Relaxed structures: Ba2ScNbO6

Hydrostatic pressure was applied to Ba2ScNbO6. The atoms and the lattice relaxed at each pressure.

Ba2ScNbO6 (Fm-3m), relaxed in r2SCAN (VASP):
{"group": "Fm-3m", "cell": {"a": 8.245}, "sites": [["Ba", "8c", 0.25, 0.25, 0.25], ["Nb", "4b", 0, 0, 0.5], ["O", "24e", 0, 0, 0.2574], ["Sc", "4a", 0, 0, 0]]}

Ba2ScNbO6 (Fm-3m), relaxed in SCAN+rVV10 (VASP):
{"group": "Fm-3m", "cell": {"a": 8.216}, "sites": [["Ba", "8c", 0.25, 0.25, 0.25], ["Nb", "4b", 0, 0, 0.5], ["O", "24e", 0, 0, 0.2571], ["Sc", "4a", 0, 0, 0]]}

Ba2ScNbO6 (Fm-3m), at 4 GPa, relaxed in r2SCAN (VASP):
{"group": "Fm-3m", "cell": {"a": 8.18}, "sites": [["Ba", "8c", 0.25, 0.25, 0.25], ["Nb", "4b", 0, 0, 0.5], ["O", "24e", 0, 0, 0.2569], ["Sc", "4a", 0, 0, 0]]}

Ba2ScNbO6 (Fm-3m), at 4 GPa, relaxed in PBEsol (VASP):
{"group": "Fm-3m", "cell": {"a": 8.127}, "sites": [["Ba", "8c", 0.25, 0.25, 0.25], ["Nb", "4b", 0, 0, 0.5], ["O", "24e", 0, 0, 0.2563], ["Sc", "4a", 0, 0, 0]]}

Ba2ScNbO6 (Fm-3m), at 4 GPa, relaxed in SCAN+rVV10 (VASP):
{"group": "Fm-3m", "cell": {"a": 8.154}, "sites": [["Ba", "8c", 0.25, 0.25, 0.25], ["Nb", "4b", 0, 0, 0.5], ["O", "24e", 0, 0, 0.2567], ["Sc", "4a", 0, 0, 0]]}

Ba2ScNbO6 (Fm-3m), at 8 GPa, relaxed in r2SCAN (VASP):
{"group": "Fm-3m", "cell": {"a": 8.122}, "sites": [["Ba", "8c", 0.25, 0.25, 0.25], ["Nb", "4b", 0, 0, 0.5], ["O", "24e", 0, 0, 0.2565], ["Sc", "4a", 0, 0, 0]]}

Ba2ScNbO6 (Fm-3m), at 8 GPa, relaxed in PBEsol (VASP):
{"group": "Fm-3m", "cell": {"a": 8.069}, "sites": [["Ba", "8c", 0.25, 0.25, 0.25], ["Nb", "4b", 0, 0, 0.5], ["O", "24e", 0, 0, 0.2559], ["Sc", "4a", 0, 0, 0]]}

Ba2ScNbO6 (Fm-3m), at 8 GPa, relaxed in SCAN+rVV10 (VASP):
{"group": "Fm-3m", "cell": {"a": 8.098}, "sites": [["Ba", "8c", 0.25, 0.25, 0.25], ["Nb", "4b", 0, 0, 0.5], ["O", "24e", 0, 0, 0.2563], ["Sc", "4a", 0, 0, 0]]}

Ba2ScNbO6 (Fm-3m), at 16 GPa, relaxed in r2SCAN (VASP):
{"group": "Fm-3m", "cell": {"a": 8.02}, "sites": [["Ba", "8c", 0.25, 0.25, 0.25], ["Nb", "4b", 0, 0, 0.5], ["O", "24e", 0, 0, 0.2557], ["Sc", "4a", 0, 0, 0]]}

Ba2ScNbO6 (Fm-3m), at 16 GPa, relaxed in PBEsol (VASP):
{"group": "Fm-3m", "cell": {"a": 7.968}, "sites": [["Ba", "8c", 0.25, 0.25, 0.25], ["Nb", "4b", 0, 0, 0.5], ["O", "24e", 0, 0, 0.2552], ["Sc", "4a", 0, 0, 0]]}

Ba2ScNbO6 (Fm-3m), at 16 GPa, relaxed in SCAN+rVV10 (VASP):
{"group": "Fm-3m", "cell": {"a": 8.0}, "sites": [["Ba", "8c", 0.25, 0.25, 0.25], ["Nb", "4b", 0, 0, 0.5], ["O", "24e", 0, 0, 0.2557], ["Sc", "4a", 0, 0, 0]]}
